Rh4CoNiAl6 (C2/m)

This crystal was modelled from Rh2CuAl3 (Cmmm) by replacing 50% of the Cu by Ni in an ordered pattern, then replacing Cu by Co.

r2SCAN: meta-GGA DFT, gave the structure
PBEsol: plane-wave DFT, relaxed for itself
MACE-MPA-0: machine-learned potential, relaxed for itself

Computing times, on virtual CPUs of a shared AMD EPYC server
Method | k-points | One run
r2SCAN | 7×7×5 | 69 s on 1 CPU
PBEsol | 7×7×5 | 62 s on 1 CPU
r2SCAN (second run) | 7×7×5 | 43 s on 1 CPU
MACE-MPA-0 | n/a | under 1 s on 1 CPU
One run is the wall time to compute the 12-atom cell from scratch, at fixed geometry with those k-points, plus any analysis of its bands, orbitals and charges, which differs between methods.

The properties listed below are for a state with no moment on Co or Ni. The density of states is a broadened average over interpolated bands, and can be 20% or more from the value at the Fermi level itself.

The crystal is monoclinic (C2/m). Its primitive cell in extended XYZ format, in Å:
12
Lattice="4.1363 -0.0008 2.977 -4.1363 0.0008 2.977 2.0699 -6.1934 0" pbc="T T T"
Al 2.068 0 1.488
Al -2.068 0 1.488
Al 2.069 -4.193 1.496
Al 2.069 -4.193 4.458
Al 0.001 -2 4.458
Al 0.001 -2 1.496
Ni 0 0 0
Co 0 0 2.977
Rh -2.062 -2.06 2.977
Rh 2.064 -2.041 2.977
Rh 0.006 -4.152 2.977
Rh 4.132 -4.133 2.977

Property | Method and value
Formation energy (eV/atom) | r2SCAN gives −0.948, PBEsol gives −0.911, MACE-MPA-0 gives −0.929
Volume per atom (Å³) | r2SCAN gives 12.71, PBEsol gives 12.65, MACE-MPA-0 gives 13.04
Bulk modulus (GPa) | r2SCAN gives 203, PBEsol gives 201, MACE-MPA-0 gives 193
Density of states within 0.4 eV of E_F (states/eV per atom) | r2SCAN gives 0.43, PBEsol gives 0.45
Shear modulus (GPa) | r2SCAN gives 87, PBEsol gives 77, MACE-MPA-0 gives 95
Debye temperature from elasticity (K) | r2SCAN gives 484, PBEsol gives 456, MACE-MPA-0 gives 508

It has no band gap in r2SCAN.

At 0 K, PBEsol finds no imaginary vibration at the zone centre.